Relaxed structures: CrPd12Sn3

In CrPd12Sn3, one Sn atom in 6 (site 1 of 2) was replaced by Zn or In. All runs used one cell of 32 atoms, in which the atoms and the lattice relaxed.

Zn substituting for Sn (site 1 of 2) in CrPd12Sn3 (P4/mmm), 1 in 6, spin-polarized, relaxed in r2SCAN:
{"group": "I4/mmm", "cell": {"a": 5.621, "c": 31.454}, "sites": [["Cr", "4e", 0, 0, 0.2498], ["Pd", "4c", 0, 0.5, 0], ["Pd", "4d", 0, 0.5, 0.25], ["Pd", "8g", 0, 0.5, 0.1263], ["Pd", "16m", 0.2478, 0.2478, 0.0623], ["Pd", "16m", 0.2497, 0.2497, 0.3107], ["Sn", "2b", 0, 0, 0.5], ["Sn", "4e", 0, 0, 0.1254], ["Sn", "4e", 0, 0, 0.3753], ["Zn", "2a", 0, 0, 0]]}

Zn substituting for Sn (site 1 of 2) in CrPd12Sn3 (P4/mmm), 1 in 6, spin-polarized, relaxed in PBEsol:
{"group": "I4/mmm", "cell": {"a": 5.564, "c": 31.264}, "sites": [["Cr", "4e", 0, 0, 0.2498], ["Pd", "4c", 0, 0.5, 0], ["Pd", "4d", 0, 0.5, 0.25], ["Pd", "8g", 0, 0.5, 0.127], ["Pd", "16m", 0.2477, 0.2477, 0.0625], ["Pd", "16m", 0.2496, 0.2496, 0.3094], ["Sn", "2b", 0, 0, 0.5], ["Sn", "4e", 0, 0, 0.1257], ["Sn", "4e", 0, 0, 0.3752], ["Zn", "2a", 0, 0, 0]]}

In substituting for Sn (site 1 of 2) in CrPd12Sn3 (P4/mmm), 1 in 6, spin-polarized, relaxed in r2SCAN:
{"group": "I4/mmm", "cell": {"a": 5.641, "c": 31.583}, "sites": [["Cr", "4e", 0, 0, 0.25], ["In", "2a", 0, 0, 0], ["Pd", "4c", 0, 0.5, 0], ["Pd", "4d", 0, 0.5, 0.25], ["Pd", "8g", 0, 0.5, 0.127], ["Pd", "16m", 0.2496, 0.2496, 0.4362], ["Pd", "16m", 0.2499, 0.2499, 0.1897], ["Sn", "2b", 0, 0, 0.5], ["Sn", "4e", 0, 0, 0.1264], ["Sn", "4e", 0, 0, 0.3733]]}

In substituting for Sn (site 1 of 2) in CrPd12Sn3 (P4/mmm), 1 in 6, spin-polarized, relaxed in PBEsol:
{"group": "I4/mmm", "cell": {"a": 5.585, "c": 31.383}, "sites": [["Cr", "4e", 0, 0, 0.25], ["In", "2a", 0, 0, 0], ["Pd", "4c", 0, 0.5, 0], ["Pd", "4d", 0, 0.5, 0.25], ["Pd", "8g", 0, 0.5, 0.1277], ["Pd", "16m", 0.2497, 0.2497, 0.436], ["Pd", "16m", 0.25, 0.25, 0.191], ["Sn", "2b", 0, 0, 0.5], ["Sn", "4e", 0, 0, 0.1266], ["Sn", "4e", 0, 0, 0.3732]]}
